SiSb2S4 (R-3m)

SiSb2S4 was modelled from SiSb2Te4 (R-3m) by replacing Te by S.

We optimised the atoms and lattice with plane-wave r2SCAN+rVV10 in VASP, keeping the symmetry. We then ran the hybrid HSE06 (VASP) on the result. For comparison we relaxed it with rev-vdW-DF2 (VASP).

Computing times, on virtual CPUs of a shared Intel Xeon server
Method | k-points | One run
r2SCAN+rVV10 (VASP) | 8×8×8 | 2.1 min on 4 CPUs
rev-vdW-DF2 (VASP) | 8×8×8 | 2.6 min on 1 CPU
HSE06 (VASP) | 5×5×5 | 12 min on 12 CPUs
One run is the wall time to compute the 7-atom cell from scratch, at fixed geometry with those k-points, plus any analysis of its bands, orbitals and charges, which differs between methods.

A machine-learned potential finds that this structure, once disturbed, distorts and gains at least 42 meV per atom. Spin-orbit coupling is left out of the properties listed below, though the crystal holds Sb. The formation energy's elemental references include the S8 molecule.

The crystal is trigonal (R-3m). Its primitive cell in JSON:
{"lattice_angstrom": [[-3.82, 0.0, 0.0], [1.91, -3.3082, 0.0], [1.91, 1.1027, 12.3574]], "species": ["Si", "Sb", "Sb", "S", "S", "S", "S"], "fractional": [[0.0, 0.0, 0.0], [0.8446, 0.4223, 0.2669], [0.1554, 0.5777, 0.7331], [0.2568, 0.1284, 0.3852], [0.7432, 0.8716, 0.6148], [0.5898, 0.2949, 0.8847], [0.4102, 0.7051, 0.1153]]}

At 0 K, rev-vdW-DF2 finds it unstable, with imaginary vibration at the zone centre (down to 71i cm⁻¹).

Property | r2SCAN+rVV10 | HSE06 | rev-vdW-DF2
Band gap (eV) | 0.35 | 0.62 | 0.23
Formation energy (eV/atom) | −0.196 | n/a | −0.273
Volume per atom (Å³) | 22.31 | n/a | 22.41
Bulk modulus (GPa) | n/a | n/a | 39
Harmonic-mean electron mass (m_e) | 0.245 | n/a | n/a

In r2SCAN+rVV10 the gap is indirect; the valence edge is mainly S p; the conduction edge is mainly Sb p, S s and Si p.